Relaxed structures: Ni3In

In Ni3In, one In atom in 8 was replaced by Fe, Cu or Bi. All runs used one cell of 32 atoms, in which the atoms and the lattice relaxed.

Fe substituting for In in Ni3In (Pm-3m), 1 in 8, spin-polarized, relaxed in PBEsol:
{"group": "Pm-3m", "cell": {"a": 7.32}, "sites": [["Fe", "1a", 0, 0, 0], ["In", "1b", 0.5, 0.5, 0.5], ["In", "3c", 0, 0.5, 0.5], ["In", "3d", 0, 0, 0.5], ["Ni", "12i", 0, 0.2418, 0.2418], ["Ni", "12j", 0.2489, 0.2489, 0.5]]}

Fe substituting for In in Ni3In (Pm-3m), 1 in 8, spin-polarized, relaxed in r2SCAN:
{"group": "Pm-3m", "cell": {"a": 7.355}, "sites": [["Fe", "1a", 0, 0, 0], ["In", "1b", 0.5, 0.5, 0.5], ["In", "3c", 0, 0.5, 0.5], ["In", "3d", 0, 0, 0.5], ["Ni", "12i", 0, 0.2422, 0.2422], ["Ni", "12j", 0.249, 0.249, 0.5]]}

Cu substituting for In in Ni3In (Pm-3m), 1 in 8, spin-polarized, relaxed in PBEsol:
{"group": "Pm-3m", "cell": {"a": 7.322}, "sites": [["Cu", "1a", 0, 0, 0], ["In", "1b", 0.5, 0.5, 0.5], ["In", "3c", 0, 0.5, 0.5], ["In", "3d", 0, 0, 0.5], ["Ni", "12i", 0, 0.2427, 0.2427], ["Ni", "12j", 0.249, 0.249, 0.5]]}

Cu substituting for In in Ni3In (Pm-3m), 1 in 8, spin-polarized, relaxed in r2SCAN:
{"group": "Pm-3m", "cell": {"a": 7.352}, "sites": [["Cu", "1a", 0, 0, 0], ["In", "1b", 0.5, 0.5, 0.5], ["In", "3c", 0, 0.5, 0.5], ["In", "3d", 0, 0, 0.5], ["Ni", "12i", 0, 0.2426, 0.2426], ["Ni", "12j", 0.249, 0.249, 0.5]]}

Bi substituting for In in Ni3In (Pm-3m), 1 in 8, spin-polarized, relaxed in PBEsol:
{"group": "Pm-3m", "cell": {"a": 7.386}, "sites": [["Bi", "1a", 0, 0, 0], ["In", "1b", 0.5, 0.5, 0.5], ["In", "3c", 0, 0.5, 0.5], ["In", "3d", 0, 0, 0.5], ["Ni", "12i", 0, 0.2524, 0.2524], ["Ni", "12j", 0.2502, 0.2502, 0.5]]}

Bi substituting for In in Ni3In (Pm-3m), 1 in 8, spin-polarized, relaxed in r2SCAN (doubtful):
{"group": "Pm-3m", "cell": {"a": 7.418}, "sites": [["Bi", "1a", 0, 0, 0], ["In", "1b", 0.5, 0.5, 0.5], ["In", "3c", 0, 0.5, 0.5], ["In", "3d", 0, 0, 0.5], ["Ni", "12i", 0, 0.2528, 0.2528], ["Ni", "12j", 0.2504, 0.2504, 0.5]]}
